Fe4SeS5 (C2)

This crystal was derived from Fe2O3 (R-3c) by replacing O by Se, then replacing 83.3% of the Se by S in an ordered pattern.

Method
The geometry is from PBEsol (VASP, 450 eV cutoff) under symmetry constraints. Single-point runs followed with v2-sregTM (VASP). Values from the machine-learned potential SevenNet-0 and r2SCAN (VASP) follow a separate relaxation.

Computing times, on virtual CPUs of a shared Intel Xeon server
Method | k-points | One run
PBEsol (VASP) | 6×6×6 | not given
r2SCAN (VASP) | 6×6×6 | not given
v2-sregTM (VASP) | 6×6×6 | not given
HSE06 (VASP) | 6×6×6 | not given
HSE03 (VASP) | 6×6×6 | not given
SevenNet-0 | n/a | under 1 s on 1 CPU
PBEsol+DMFT (w2dynamics) | 8×8×8 | 18 min on 8 CPUs
One run is the wall time to compute the 10-atom cell from scratch, at fixed geometry with those k-points, plus any analysis of its bands, orbitals and charges, which differs between methods. HSE06 (VASP) takes its exact exchange from every second k-point along each axis. HSE03 (VASP) takes its exact exchange from every second k-point along each axis. DMFT's k-points and times are for primitive cells, which can have fewer atoms, and one run covers its bands and all the iterations of its loop.

The properties listed below are for a state with no moment on Fe. The formation energy's elemental references include the S8 molecule. v2-sregTM is a simplified and regularised form of Tao and Mo's meta-GGA. The density of states is a broadened average over interpolated bands, and can be 20% or more from the value at the Fermi level itself.

Properties
Formation energy (eV/atom): PBEsol gives −0.530, SevenNet-0 gives −0.401, r2SCAN gives −0.319
Volume per atom (Å³): PBEsol gives 13.54, SevenNet-0 gives 14.42, r2SCAN gives 14.09
Bulk modulus (GPa): SevenNet-0 gives 91
Density of states within 0.4 eV of E_F (states/eV per atom): PBEsol gives 0.73, r2SCAN gives 0.70, v2-sregTM gives 0.67

It has no band gap in PBEsol, and the states at the Fermi level are mainly Fe d. Dynamical mean-field theory (PBEsol+DMFT in w2dynamics; U = 6.6 eV and J = 0.82 eV on Fe d; a static U of 3 eV on S p and 3 eV on Se p) describes the paramagnet at 600 K. Such results depend on U and J, and some true Mott insulators stay metals. The paramagnet is a Fermi liquid. It has a mass enhancement of 1.4 and no large unscreened d moment.

Stability
At 0 K, SevenNet-0 finds no imaginary vibration in a supercell of 80 atoms. Its PBEsol energy of mixing from Fe2Se3 and Fe2S3 in the R-3c structure is +8 meV/atom.

Structure
Monoclinic, C2 (No. 5), with a = 9.789 Å, b = 5.806 Å, c = 5.752 Å, β = 124.1°
S 2b (0, 0.568, 1/2), 4c (0.161, 0.093, 0.821), 4c (0.158, 0.908, 0.318)
Se 2a (0, 0.423, 0)
Fe 4c (0.097, 0.245, 0.422), 4c (0.406, 0.259, 0.094)